Relaxed structures: YScN2

A uniaxial stress strained YScN2 along [110]. Positive strain is tensile. Indices refer to the conventional cell of the ordered crystal (P4/mmm). On the cubic axes of the simpler crystal in which Sc and Y aren't told apart, [110] is of the type <100>. The atoms and the rest of the lattice relaxed, so that the only stress is the imposed one.

YScN2 (P4/mmm), -0.8% uniaxial strain along [110], relaxed in PBE (Quantum ESPRESSO):
{"group": "Cmmm", "cell": {"a": 4.696, "b": 4.743, "c": 4.727}, "sites": [["N", "2b", 0, 0.5, 0], ["N", "2d", 0, 0, 0.5], ["Sc", "2a", 0, 0, 0], ["Y", "2c", 0, 0.5, 0.5]]}

YScN2 (P4/mmm), +0.8% uniaxial strain along [110], relaxed in PBE (Quantum ESPRESSO):
{"group": "Cmmm", "cell": {"a": 4.726, "b": 4.772, "c": 4.712}, "sites": [["N", "2b", 0, 0.5, 0], ["N", "2d", 0, 0, 0.5], ["Sc", "2a", 0, 0, 0], ["Y", "2c", 0, 0.5, 0.5]]}

YScN2 (P4/mmm), +1.6% uniaxial strain along [110], relaxed in PBE (Quantum ESPRESSO):
{"group": "Cmmm", "cell": {"a": 4.718, "b": 4.81, "c": 4.705}, "sites": [["N", "2b", 0, 0.5, 0], ["N", "2d", 0, 0, 0.5], ["Sc", "2a", 0, 0, 0], ["Y", "2c", 0, 0.5, 0.5]]}

YScN2 (P4/mmm), +1.6% uniaxial strain along [110], other dimensions held, relaxed in PBE (Quantum ESPRESSO):
{"group": "Cmmm", "cell": {"a": 4.734, "b": 4.81, "c": 4.72}, "sites": [["N", "2b", 0, 0.5, 0], ["N", "2d", 0, 0, 0.5], ["Sc", "2a", 0, 0, 0], ["Y", "2c", 0, 0.5, 0.5]]}
